Relaxed structures: Ru3PtAl4

In Ru3PtAl4, one Al atom in 16 (next to 6 Al, 2 Pt and 6 Ru) was replaced by Ga or Ge. All runs used one cell of 32 atoms, in which the atoms and the lattice relaxed.

Ga substituting for Al (next to 6 Al, 2 Pt and 6 Ru) in Ru3PtAl4 (Pmmm), 1 in 16, relaxed in r2SCAN:
{"group": "Fmm2", "cell": {"a": 8.394, "b": 12.168, "c": 16.853}, "sites": [["Al", "4a", 0, 0, 0.2545], ["Al", "4a", 0, 0, 0.4954], ["Al", "4a", 0, 0, 0.7546], ["Al", "8b", 0.25, 0.25, 0.1248], ["Al", "8b", 0.25, 0.25, 0.375], ["Al", "8c", 0, 0.2484, 0.4956], ["Al", "8c", 0, 0.2498, 0.2544], ["Al", "8d", 0.2489, 0, 0.3742], ["Al", "8d", 0.2495, 0, 0.6255], ["Ga", "4a", 0, 0, 0.9951], ["Pt", "8c", 0, 0.1249, 0.6249], ["Pt", "8c", 0, 0.1254, 0.1257], ["Ru", "8c", 0, 0.1251, 0.3749], ["Ru", "8c", 0, 0.1252, 0.875], ["Ru", "16e", 0.2489, 0.1247, 0.0029], ["Ru", "16e", 0.2497, 0.1251, 0.7472]]}

Ga substituting for Al (next to 6 Al, 2 Pt and 6 Ru) in Ru3PtAl4 (Pmmm), 1 in 16, relaxed in PBEsol:
{"group": "Fmm2", "cell": {"a": 8.384, "b": 12.13, "c": 16.82}, "sites": [["Al", "4a", 0, 0, 0.2543], ["Al", "4a", 0, 0, 0.4956], ["Al", "4a", 0, 0, 0.7544], ["Al", "8b", 0.25, 0.25, 0.1248], ["Al", "8b", 0.25, 0.25, 0.3751], ["Al", "8c", 0, 0.2485, 0.4958], ["Al", "8c", 0, 0.2498, 0.2542], ["Al", "8d", 0.249, 0, 0.3742], ["Al", "8d", 0.2496, 0, 0.6255], ["Ga", "4a", 0, 0, 0.9954], ["Pt", "8c", 0, 0.1249, 0.6249], ["Pt", "8c", 0, 0.1254, 0.1257], ["Ru", "8c", 0, 0.1251, 0.3749], ["Ru", "8c", 0, 0.1251, 0.875], ["Ru", "16e", 0.2488, 0.1246, 0.0026], ["Ru", "16e", 0.2497, 0.1251, 0.7474]]}

Ga substituting for Al (next to 6 Al, 2 Pt and 6 Ru) in Ru3PtAl4 (Pmmm), 1 in 16, relaxed in HSE06:
{"group": "Fmm2", "cell": {"a": 8.36, "b": 12.14, "c": 16.812}, "sites": [["Al", "4a", 0, 0, 0.2553], ["Al", "4a", 0, 0, 0.4945], ["Al", "4a", 0, 0, 0.7554], ["Al", "8b", 0.25, 0.25, 0.1249], ["Al", "8b", 0.25, 0.25, 0.375], ["Al", "8c", 0, 0.2486, 0.4946], ["Al", "8c", 0, 0.2499, 0.2553], ["Al", "8d", 0.249, 0, 0.3742], ["Al", "8d", 0.2495, 0, 0.6255], ["Ga", "4a", 0, 0, 0.9946], ["Pt", "8c", 0, 0.125, 0.6249], ["Pt", "8c", 0, 0.1255, 0.1258], ["Ru", "8c", 0, 0.125, 0.3749], ["Ru", "8c", 0, 0.1253, 0.8749], ["Ru", "16e", 0.2493, 0.1248, 0.0034], ["Ru", "16e", 0.2497, 0.1251, 0.7467]]}

Ge substituting for Al (next to 6 Al, 2 Pt and 6 Ru) in Ru3PtAl4 (Pmmm), 1 in 16, relaxed in r2SCAN:
{"group": "Fmm2", "cell": {"a": 8.379, "b": 12.167, "c": 16.883}, "sites": [["Al", "4a", 0, 0, 0.2544], ["Al", "4a", 0, 0, 0.4953], ["Al", "4a", 0, 0, 0.7547], ["Al", "8b", 0.25, 0.25, 0.1249], ["Al", "8b", 0.25, 0.25, 0.3754], ["Al", "8c", 0, 0.2463, 0.4955], ["Al", "8c", 0, 0.2495, 0.2543], ["Al", "8d", 0.2472, 0, 0.3729], ["Al", "8d", 0.2486, 0, 0.6268], ["Ge", "4a", 0, 0, 0.9921], ["Pt", "8c", 0, 0.125, 0.6243], ["Pt", "8c", 0, 0.1254, 0.126], ["Ru", "8c", 0, 0.1248, 0.8754], ["Ru", "8c", 0, 0.1252, 0.3752], ["Ru", "16e", 0.2452, 0.1235, 0.0033], ["Ru", "16e", 0.2493, 0.1254, 0.7472]]}

Ge substituting for Al (next to 6 Al, 2 Pt and 6 Ru) in Ru3PtAl4 (Pmmm), 1 in 16, relaxed in PBEsol:
{"group": "Fmm2", "cell": {"a": 8.367, "b": 12.132, "c": 16.849}, "sites": [["Al", "4a", 0, 0, 0.2543], ["Al", "4a", 0, 0, 0.4954], ["Al", "4a", 0, 0, 0.7545], ["Al", "8b", 0.25, 0.25, 0.1249], ["Al", "8b", 0.25, 0.25, 0.3754], ["Al", "8c", 0, 0.2465, 0.4957], ["Al", "8c", 0, 0.2496, 0.2541], ["Al", "8d", 0.2472, 0, 0.373], ["Al", "8d", 0.2488, 0, 0.6267], ["Ge", "4a", 0, 0, 0.9925], ["Pt", "8c", 0, 0.125, 0.6243], ["Pt", "8c", 0, 0.1254, 0.1259], ["Ru", "8c", 0, 0.1247, 0.8754], ["Ru", "8c", 0, 0.1252, 0.3751], ["Ru", "16e", 0.2452, 0.1234, 0.0032], ["Ru", "16e", 0.2494, 0.1254, 0.7474]]}

Ge substituting for Al (next to 6 Al, 2 Pt and 6 Ru) in Ru3PtAl4 (Pmmm), 1 in 16, relaxed in HSE06:
{"group": "Fmm2", "cell": {"a": 8.347, "b": 12.13, "c": 16.836}, "sites": [["Al", "4a", 0, 0, 0.2551], ["Al", "4a", 0, 0, 0.4947], ["Al", "4a", 0, 0, 0.7553], ["Al", "8b", 0.25, 0.25, 0.1249], ["Al", "8b", 0.25, 0.25, 0.3752], ["Al", "8c", 0, 0.2464, 0.4948], ["Al", "8c", 0, 0.2495, 0.255], ["Al", "8d", 0.2472, 0, 0.3729], ["Al", "8d", 0.2485, 0, 0.6267], ["Ge", "4a", 0, 0, 0.9919], ["Pt", "8c", 0, 0.1251, 0.6243], ["Pt", "8c", 0, 0.1252, 0.1259], ["Ru", "8c", 0, 0.1246, 0.8754], ["Ru", "8c", 0, 0.1251, 0.3752], ["Ru", "16e", 0.2453, 0.1236, 0.0036], ["Ru", "16e", 0.2493, 0.1253, 0.7469]]}
